Crystal record: ZrTiNi (P4/nmm)

ZrTiNi was modelled from ZrTiPd (P4/nmm) by replacing Pd by Ni.

Method
r2SCAN: meta-GGA DFT (our DFT code), gave the structure
HSE06: hybrid DFT (our DFT code), relaxed for itself
PBEsol: plane-wave DFT (our DFT code), relaxed for itself
PET-OMat-S: machine-learned potential, relaxed for itself

Computing times, on virtual CPUs of a shared AMD EPYC server
Method | k-points | One run
r2SCAN (our DFT code) | 11×11×4 | 46 s on 1 CPU
PBEsol (our DFT code) | 11×11×4 | 31 s on 1 CPU
SCAN (VASP) | 11×11×4 | not given
r2SCAN-L (VASP) | 11×11×4 | not given
HSE03 (our DFT code) | 9×9×3 | 66 s on 2 CPUs
HSE06 (our DFT code) | 9×9×3 | 70 s on 2 CPUs
PET-OMat-S | n/a | under 1 s on 1 CPU
PBEsol+DMFT (w2dynamics) | 14×14×4 | not given
One run is the wall time to compute the 6-atom cell from scratch, at fixed geometry with those k-points, plus any analysis of its bands, orbitals and charges, which differs between methods. DMFT's k-points and times are for primitive cells, which can have fewer atoms, and one run covers its bands and all the iterations of its loop.

The properties listed below are for a state with no moment on Ni. HSE06 tends to make a metal's bands too wide and its moments too large, so a GGA is often nearer to measurement. The density of states is a broadened average over interpolated bands, and can be 20% or more from the value at the Fermi level itself.

Properties
Property | r2SCAN | HSE06 | PBEsol | PET-OMat-S
Formation energy (eV/atom) | −0.253 | −0.224 | −0.281 | −0.278
Volume per atom (Å³) | 16.44 | 16.39 | 16.00 | 16.57
Bulk modulus (GPa) | n/a | 138 | 139 | 122
Density of states at E_F (states/eV per atom) | 1.03 | 0.66 | 1.09 | n/a
Shear modulus (GPa) | n/a | 50 | 47 | 40
Debye temperature from elasticity (K) | n/a | 359 | 349 | 322
Highest phonon at Γ (cm⁻¹) | 297 | 312 | 297 | 284

It has no band gap in r2SCAN, and the states at the Fermi level are mainly Zr d, Ti d and Ni d. It has none in HSE03 or HSE06 either. Dynamical mean-field theory (PBEsol+DMFT in w2dynamics; U = 8.5 eV and J = 0.93 eV on Ni d; U = 3.7 eV and J = 0.57 eV on Ti d) describes the paramagnet at 600 K. Such results depend on U and J. The paramagnet is a Fermi liquid. It has a mass enhancement of 1.2 and no large unscreened d moment.

Stability
At 0 K, r2SCAN finds no imaginary vibration at the zone centre.

Structure
The crystal is tetragonal (P4/nmm). Its primitive cell in extended XYZ format, in Å:
6
Lattice="-3.0817 0 0 0 -3.0817 0 0 0 10.3889" pbc="T T T"
Ti -1.541 0 4.316
Ti 0 -1.541 6.073
Zr -1.541 0 1.15
Zr 0 -1.541 9.239
Ni -1.541 0 7.43
Ni 0 -1.541 2.959